Tetragonal TiVMo2 from first principles

This crystal was derived from TiTaMo2 (P4/mmm; itself made from Ta by substitution) by replacing Ta by V.

PBEsol: plane-wave DFT (VASP), gave the structure
PET-MAD-S 1.6: machine-learned potential, relaxed for itself

Computing times, on virtual CPUs of a shared server
Method | k-points | One run
PBEsol (VASP) | 11×11×6 | not given
r2SCAN (Quantum ESPRESSO) | 11×11×6 | 5.2 min on 2 CPUs
PET-MAD-S 1.6 | n/a | under 1 s on 1 CPU
One run is the wall time to compute the 4-atom cell from scratch, at fixed geometry with those k-points, plus any analysis of its bands, orbitals and charges, which differs between methods.

PBEsol: This metal's shear constants change too much with the k-mesh or smearing to give. The plasma energy is the unscreened one, from the bands' slopes on the Fermi surface, which was sampled on a fine grid of its own, and not on the k-mesh. It is not the plasmon's energy, which is shifted by transitions between bands. Among metals that have been measured, Drude fits to optical data mostly come within 10% of such values for simple and noble metals. They are up to about 40% lower for transition metals and their compounds, and lower still for strongly correlated ones. The mean over directions is a root mean square. The product ρλ of resistivity and mean free path follows from the Fermi surface alone, which was sampled on a fine grid of its own, and not on the k-mesh. It assumes one mean free path λ for all electrons, and gives neither ρ nor λ by itself. The smaller it is, the less resistivity a thin film's or wire's surfaces add. As a guide to real films it is rough: among metals that have been measured, fits to resistivity against thickness match it for some, and are larger for most, at times tenfold. The mean over directions is a harmonic one.

The crystal is tetragonal (P4/mmm). Its primitive cell in POSCAR format:
TiVMo2
1.0
3.0663 0 0
0 3.0663 0
0 0 6.2284
Ti Mo V
1 2 1
Direct
0 0 0.5
0.5 0.5 0.24
0.5 0.5 0.76
0 0 0

At 0 K, PBEsol finds no imaginary vibration at the zone centre.

Property | PBEsol | PET-MAD-S 1.6
Formation energy (eV/atom) | −0.083 | −0.109
Volume per atom (Å³) | 14.64 | 15.24
Drude plasma energy (mean over directions), in eV | 7.61 | n/a
Resistivity times mean free path, ρλ (mean over directions), in 10⁻¹⁶ Ω m² | 4.99 | n/a

It has no band gap in PBEsol, and the states at the Fermi level are mainly Mo d and V d.